Relaxed structures: Sb2SSe2

In Sb2SSe2, a fraction x of the Sb atoms was replaced by Bi. Every composition used one cell of 10 atoms with 4 of these sites, and the atoms and the lattice relaxed.

Sb2SSe2 (Cm), relaxed in r2SCAN+D3(BJ) (our DFT code):
{"group": "Cm", "cell": {"a": 6.892, "b": 3.979, "c": 9.796, "beta": 103.53}, "sites": [["S", "2a", 0.323, 0.5, 0.4677], ["Sb", "2a", 0.0036, 0, 0.0112], ["Sb", "2a", 0.2041, 0, 0.6124], ["Se", "2a", 0.1035, 0.5, 0.8102], ["Se", "2a", 0.3914, 0, 0.1753]]}

Sb2SSe2 (Cm), relaxed in rVV10 (our DFT code):
{"group": "Cm", "cell": {"a": 7.059, "b": 4.076, "c": 9.728, "beta": 103.93}, "sites": [["S", "2a", 0.3203, 0.5, 0.4585], ["Sb", "2a", 0.0053, 0, 0.0172], ["Sb", "2a", 0.2023, 0, 0.6065], ["Se", "2a", 0.1033, 0.5, 0.8095], ["Se", "2a", 0.3944, 0, 0.1851]]}

Sb2SSe2 (Cm), relaxed in vdW-DF-cx (VASP):
{"group": "Cm", "cell": {"a": 6.897, "b": 3.981, "c": 9.594, "beta": 103.8}, "sites": [["S", "2a", 0.3199, 0.5, 0.4575], ["Sb", "2a", 0.0047, 0, 0.0152], ["Sb", "2a", 0.2029, 0, 0.6083], ["Se", "2a", 0.1034, 0.5, 0.8098], ["Se", "2a", 0.3947, 0, 0.186]]}

Sb2SSe2 (Cm), relaxed in r2SCAN+D3(BJ)+SOC (our DFT code):
{"group": "Cm", "cell": {"a": 6.892, "b": 3.979, "c": 9.789, "beta": 103.54}, "sites": [["S", "2a", 0.3228, 0.5, 0.4673], ["Sb", "2a", 0.0037, 0, 0.0114], ["Sb", "2a", 0.204, 0, 0.6122], ["Se", "2a", 0.1035, 0.5, 0.8102], ["Se", "2a", 0.3916, 0, 0.1758]]}

BiSb3S2Se4 (Pm), relaxed in r2SCAN+D3(BJ) (our DFT code):
{"group": "Pm", "cell": {"a": 7.11, "b": 3.983, "c": 9.863, "beta": 103.77}, "sites": [["Bi", "1a", 0.9907, 0, 0.0033], ["S", "1a", 0.8433, 0, 0.4775], ["S", "1b", 0.2972, 0.5, 0.4541], ["Sb", "1a", 0.2029, 0, 0.5904], ["Sb", "1b", 0.5109, 0.5, 0.026], ["Sb", "1b", 0.733, 0.5, 0.6299], ["Se", "1a", 0.3992, 0, 0.1786], ["Se", "1a", 0.6132, 0, 0.8112], ["Se", "1b", 0.0909, 0.5, 0.8051], ["Se", "1b", 0.8699, 0.5, 0.1774]]}

BiSb3S2Se4 (Pm), relaxed in rVV10 (our DFT code):
{"group": "Pm", "cell": {"a": 7.153, "b": 4.092, "c": 9.783, "beta": 104.03}, "sites": [["Bi", "1a", 0.9984, 0, 0.009], ["S", "1a", 0.8298, 0, 0.4646], ["S", "1b", 0.3082, 0.5, 0.4524], ["Sb", "1a", 0.1989, 0, 0.5915], ["Sb", "1b", 0.5129, 0.5, 0.0289], ["Sb", "1b", 0.7175, 0.5, 0.6185], ["Se", "1a", 0.4018, 0, 0.1884], ["Se", "1a", 0.6049, 0, 0.8086], ["Se", "1b", 0.0964, 0.5, 0.8045], ["Se", "1b", 0.8825, 0.5, 0.1872]]}

BiSb3S2Se4 (Pm), relaxed in r2SCAN+D3(BJ)+SOC (our DFT code):
{"group": "Pm", "cell": {"a": 7.12, "b": 3.982, "c": 9.848, "beta": 103.76}, "sites": [["Bi", "1a", 0.9894, 0, 0.0037], ["S", "1a", 0.8446, 0, 0.4769], ["S", "1b", 0.2958, 0.5, 0.4523], ["Sb", "1a", 0.2033, 0, 0.5897], ["Sb", "1b", 0.5105, 0.5, 0.0273], ["Sb", "1b", 0.7345, 0.5, 0.63], ["Se", "1a", 0.4003, 0, 0.1802], ["Se", "1a", 0.6128, 0, 0.8108], ["Se", "1b", 0.0914, 0.5, 0.8038], ["Se", "1b", 0.8685, 0.5, 0.179]]}

BiSbSSe2 (Pm), relaxed in rVV10 (our DFT code):
{"group": "Pm", "cell": {"a": 7.161, "b": 4.13, "c": 9.782, "beta": 104.1}, "sites": [["Bi", "1a", 0.0048, 0, 0.0192], ["Bi", "1a", 0.2028, 0, 0.6048], ["S", "1a", 0.8092, 0, 0.4599], ["S", "1b", 0.3311, 0.5, 0.4548], ["Sb", "1b", 0.5068, 0.5, 0.0181], ["Sb", "1b", 0.6987, 0.5, 0.6049], ["Se", "1a", 0.4025, 0, 0.1839], ["Se", "1a", 0.6024, 0, 0.8098], ["Se", "1b", 0.1053, 0.5, 0.8095], ["Se", "1b", 0.8875, 0.5, 0.1887]]}

BiSbSSe2 (Pm), relaxed in vdW-DF-cx (VASP):
{"group": "Pm", "cell": {"a": 7.003, "b": 4.037, "c": 9.657, "beta": 103.98}, "sites": [["Bi", "1a", 0.0047, 0, 0.0186], ["Bi", "1a", 0.2033, 0, 0.605], ["S", "1a", 0.8082, 0, 0.4599], ["S", "1b", 0.3316, 0.5, 0.4536], ["Sb", "1b", 0.5057, 0.5, 0.0149], ["Sb", "1b", 0.7007, 0.5, 0.6084], ["Se", "1a", 0.4034, 0, 0.1839], ["Se", "1a", 0.6023, 0, 0.8102], ["Se", "1b", 0.1049, 0.5, 0.8097], ["Se", "1b", 0.8862, 0.5, 0.1894]]}

BiSbSSe2 (Pm), relaxed in BEEF-vdW (VASP):
{"group": "Pm", "cell": {"a": 7.137, "b": 4.115, "c": 10.475, "beta": 103.13}, "sites": [["Bi", "1a", 0.0012, 0, 0.007], ["Bi", "1a", 0.2087, 0, 0.6211], ["S", "1a", 0.8146, 0, 0.4849], ["S", "1b", 0.3426, 0.5, 0.4821], ["Sb", "1b", 0.5008, 0.5, 0.0016], ["Sb", "1b", 0.7007, 0.5, 0.6163], ["Se", "1a", 0.395, 0, 0.1571], ["Se", "1a", 0.6016, 0, 0.8109], ["Se", "1b", 0.1081, 0.5, 0.8109], ["Se", "1b", 0.8779, 0.5, 0.1616]]}

BiSbSSe2 (Pm), relaxed in r2SCAN+D3(BJ)+SOC (our DFT code):
{"group": "Pm", "cell": {"a": 7.026, "b": 4.039, "c": 9.812, "beta": 103.83}, "sites": [["Bi", "1a", 0.004, 0, 0.0201], ["Bi", "1a", 0.2069, 0, 0.6129], ["S", "1a", 0.8061, 0, 0.4656], ["S", "1b", 0.3403, 0.5, 0.462], ["Sb", "1b", 0.5011, 0.5, 0.0083], ["Sb", "1b", 0.6971, 0.5, 0.6059], ["Se", "1a", 0.4018, 0, 0.1746], ["Se", "1a", 0.6014, 0, 0.8101], ["Se", "1b", 0.1096, 0.5, 0.8112], ["Se", "1b", 0.883, 0.5, 0.1831]]}

BiSbSSe2 (Pm), relaxed in LDA (CP2K):
{"group": "Pm", "cell": {"a": 6.97, "b": 4.016, "c": 9.386, "beta": 104.32}, "sites": [["Bi", "1a", 0.0059, 0, 0.0223], ["Bi", "1a", 0.2027, 0, 0.6028], ["S", "1a", 0.8064, 0, 0.4519], ["S", "1b", 0.3287, 0.5, 0.4459], ["Sb", "1b", 0.5064, 0.5, 0.0185], ["Sb", "1b", 0.7002, 0.5, 0.606], ["Se", "1a", 0.405, 0, 0.1908], ["Se", "1a", 0.6026, 0, 0.8097], ["Se", "1b", 0.1045, 0.5, 0.8094], ["Se", "1b", 0.8888, 0.5, 0.1963]]}

Bi3SbS2Se4 (Pm), relaxed in r2SCAN+D3(BJ) (our DFT code):
{"group": "Pm", "cell": {"a": 7.07, "b": 4.069, "c": 9.892, "beta": 103.73}, "sites": [["Bi", "1a", 0.0072, 0, 0.0201], ["Bi", "1a", 0.2084, 0, 0.6149], ["Bi", "1b", 0.5006, 0.5, 0.0076], ["S", "1a", 0.8072, 0, 0.4678], ["S", "1b", 0.3395, 0.5, 0.4672], ["Sb", "1b", 0.6961, 0.5, 0.6029], ["Se", "1a", 0.3911, 0, 0.1768], ["Se", "1a", 0.5999, 0, 0.8067], ["Se", "1b", 0.1073, 0.5, 0.8088], ["Se", "1b", 0.8939, 0.5, 0.1809]]}

Bi3SbS2Se4 (Pm), relaxed in rVV10 (our DFT code):
{"group": "Pm", "cell": {"a": 7.209, "b": 4.158, "c": 9.811, "beta": 104.09}, "sites": [["Bi", "1a", 0.008, 0, 0.0242], ["Bi", "1a", 0.2046, 0, 0.6082], ["Bi", "1b", 0.5031, 0.5, 0.014], ["S", "1a", 0.8075, 0, 0.4585], ["S", "1b", 0.3338, 0.5, 0.4577], ["Sb", "1b", 0.6953, 0.5, 0.5988], ["Se", "1a", 0.3951, 0, 0.1867], ["Se", "1a", 0.6017, 0, 0.8063], ["Se", "1b", 0.1054, 0.5, 0.8082], ["Se", "1b", 0.8966, 0.5, 0.1909]]}

Bi3SbS2Se4 (Pm), relaxed in r2SCAN+D3(BJ)+SOC (our DFT code):
{"group": "Pm", "cell": {"a": 7.089, "b": 4.068, "c": 9.841, "beta": 103.85}, "sites": [["Bi", "1a", 0.0081, 0, 0.0246], ["Bi", "1a", 0.2104, 0, 0.6154], ["Bi", "1b", 0.4989, 0.5, 0.0068], ["S", "1a", 0.8036, 0, 0.4638], ["S", "1b", 0.3416, 0.5, 0.4639], ["Sb", "1b", 0.6954, 0.5, 0.6], ["Se", "1a", 0.3919, 0, 0.1797], ["Se", "1a", 0.6, 0, 0.805], ["Se", "1b", 0.107, 0.5, 0.8085], ["Se", "1b", 0.8945, 0.5, 0.186]]}

Bi2SSe2 (Cm), relaxed in r2SCAN+D3(BJ) (our DFT code):
{"group": "Cm", "cell": {"a": 7.106, "b": 4.103, "c": 9.903, "beta": 103.81}, "sites": [["Bi", "2a", 0.297, 0.5, 0.3912], ["Bi", "2a", 0.4952, 0.5, 0.985], ["S", "2a", 0.178, 0, 0.5351], ["Se", "2a", 0.1077, 0.5, 0.8222], ["Se", "2a", 0.3965, 0, 0.1897]]}

Bi2SSe2 (Cm), relaxed in rVV10 (our DFT code):
{"group": "Cm", "cell": {"a": 7.251, "b": 4.187, "c": 9.821, "beta": 104.19}, "sites": [["Bi", "2a", 0.2986, 0.5, 0.3965], ["Bi", "2a", 0.4936, 0.5, 0.9797], ["S", "2a", 0.181, 0, 0.5446], ["Se", "2a", 0.1045, 0.5, 0.812], ["Se", "2a", 0.3967, 0, 0.1904]]}

Bi2SSe2 (Cm), relaxed in vdW-DF-cx (VASP):
{"group": "Cm", "cell": {"a": 7.095, "b": 4.097, "c": 9.705, "beta": 104.04}, "sites": [["Bi", "2a", 0.0059, 0, 0.0187], ["Bi", "2a", 0.202, 0, 0.6051], ["S", "2a", 0.3188, 0.5, 0.4549], ["Se", "2a", 0.1033, 0.5, 0.8099], ["Se", "2a", 0.3955, 0, 0.1882]]}

Bi2SSe2 (Cm), relaxed in BEEF-vdW (VASP):
{"group": "Cm", "cell": {"a": 7.238, "b": 4.18, "c": 10.534, "beta": 103.2}, "sites": [["Bi", "2a", 0.0017, 0, 0.0059], ["Bi", "2a", 0.2059, 0, 0.6173], ["S", "2a", 0.3279, 0.5, 0.4822], ["Se", "2a", 0.1037, 0.5, 0.8106], ["Se", "2a", 0.3865, 0, 0.1607]]}

Bi2SSe2 (Cm), relaxed in r2SCAN+D3(BJ)+SOC (our DFT code):
{"group": "Cm", "cell": {"a": 7.115, "b": 4.108, "c": 9.829, "beta": 103.93}, "sites": [["Bi", "2a", 0.0055, 0, 0.0169], ["Bi", "2a", 0.2025, 0, 0.6072], ["S", "2a", 0.3204, 0.5, 0.4603], ["Se", "2a", 0.1034, 0.5, 0.8101], ["Se", "2a", 0.3938, 0, 0.1824]]}
